Relaxed structures: TiSnSe4

Biaxial strain was applied to TiSnSe4 in the (001) plane. Positive strain is tensile. Indices refer to the conventional cell of the ordered crystal (Imma). The atoms and the rest of the lattice relaxed, so that the only stress is the imposed one.

TiSnSe4 (Imma), -0.75% biaxial strain in the (001) plane, relaxed in PBEsol (GPAW):
{"group": "Imma", "cell": {"a": 6.961, "b": 7.623, "c": 10.797}, "sites": [["Se", "8h", 0, 0.0069, 0.2447], ["Se", "8i", 0.2264, 0.25, 0.0115], ["Sn", "4b", 0, 0, 0.5], ["Ti", "4c", 0.25, 0.25, 0.25]]}

TiSnSe4 (Imma), -1.5% biaxial strain in the (001) plane, relaxed in PBEsol (GPAW):
{"group": "Imma", "cell": {"a": 6.908, "b": 7.566, "c": 10.862}, "sites": [["Se", "8h", 0, 0.0043, 0.2456], ["Se", "8i", 0.2243, 0.25, 0.0125], ["Sn", "4b", 0, 0, 0.5], ["Ti", "4c", 0.25, 0.25, 0.25]]}

TiSnSe4 (Imma), -2.25% biaxial strain in the (001) plane, relaxed in PBEsol (GPAW):
{"group": "Imma", "cell": {"a": 6.856, "b": 7.508, "c": 10.926}, "sites": [["Se", "8h", 0, 0.0016, 0.2466], ["Se", "8i", 0.2222, 0.25, 0.0136], ["Sn", "4b", 0, 0, 0.5], ["Ti", "4c", 0.25, 0.25, 0.25]]}

TiSnSe4 (Imma), -2.25% biaxial strain in the (001) plane, other dimensions held, relaxed in PBEsol (GPAW):
{"group": "Imma", "cell": {"a": 6.856, "b": 7.508, "c": 10.73}, "sites": [["Se", "8h", 0, 0.0019, 0.2438], ["Se", "8i", 0.2224, 0.25, 0.0103], ["Sn", "4b", 0, 0, 0.5], ["Ti", "4c", 0.25, 0.25, 0.25]]}
